Orthorhombic Mg3Al2S6 from first principles

This crystal was derived from Mg3B2O6 (Pnnm) by replacing O by S, then replacing B by Al.

We optimised the atoms and lattice with plane-wave PBE in VASP, keeping the symmetry. We then ran the hybrid PBE0 (VASP) and mBJ (VASP) on the result. For comparison we relaxed it with the machine-learned potential PET-MAD-S 1.6.

Computing times, on virtual CPUs of a shared server
Method | k-points | One run
PBE (VASP) | 4×3×2 | 5 min on 2 CPUs
mBJ (VASP) | 4×3×2 | 5.2 min on 8 CPUs
PBE0 (VASP) | 2×2×1 | 5.6 min on 4 CPUs
PET-MAD-S 1.6 | n/a | under 1 s on 1 CPU
One run is the wall time to compute the 22-atom cell from scratch, at fixed geometry with those k-points, plus any analysis of its bands, orbitals and charges, which differs between methods.

The PBE0 k-mesh misses a band edge, which was reached by a step of 0.17 eV along the PBE bands. The formation energy's elemental references include the S8 molecule. In PBE, the valence edge lies off the points of symmetry and was only roughly located, which at times puts the hole mass 10% or more off.

data_Mg3Al2S6
_symmetry_space_group_name_H-M 'Pnnm'
_symmetry_Int_Tables_number 58
_cell_length_a 6.088
_cell_length_b 6.704
_cell_length_c 11.19
_cell_angle_alpha 90
_cell_angle_beta 90
_cell_angle_gamma 90
loop_
_atom_site_label
_atom_site_fract_x
_atom_site_fract_y
_atom_site_fract_z
Al1 0.6181 0.312 0
S1 0.2708 0.3262 0.3398
S2 0.2496 0.3623 0
Mg1 0 0.5 0.2002
Mg2 0 0 0

Property | Method and value
Band gap (eV) | PBE gives 3.43, PBE0 gives 5.29, mBJ gives 4.76
Formation energy (eV/atom) | PBE gives −1.258, PET-MAD-S 1.6 gives −1.502
Volume per atom (Å³) | PBE gives 20.76, PET-MAD-S 1.6 gives 20.37
Bulk modulus (GPa) | PET-MAD-S 1.6 gives 53
Harmonic-mean electron mass (m_e) | PBE gives 0.261
Harmonic-mean hole mass (m_e) | PBE gives 1.00

In PBE the gap is indirect; the valence edge is mainly S p; the conduction edge is mainly S s and Mg s.

At 0 K, PET-MAD-S 1.6 finds no imaginary vibration at the zone centre.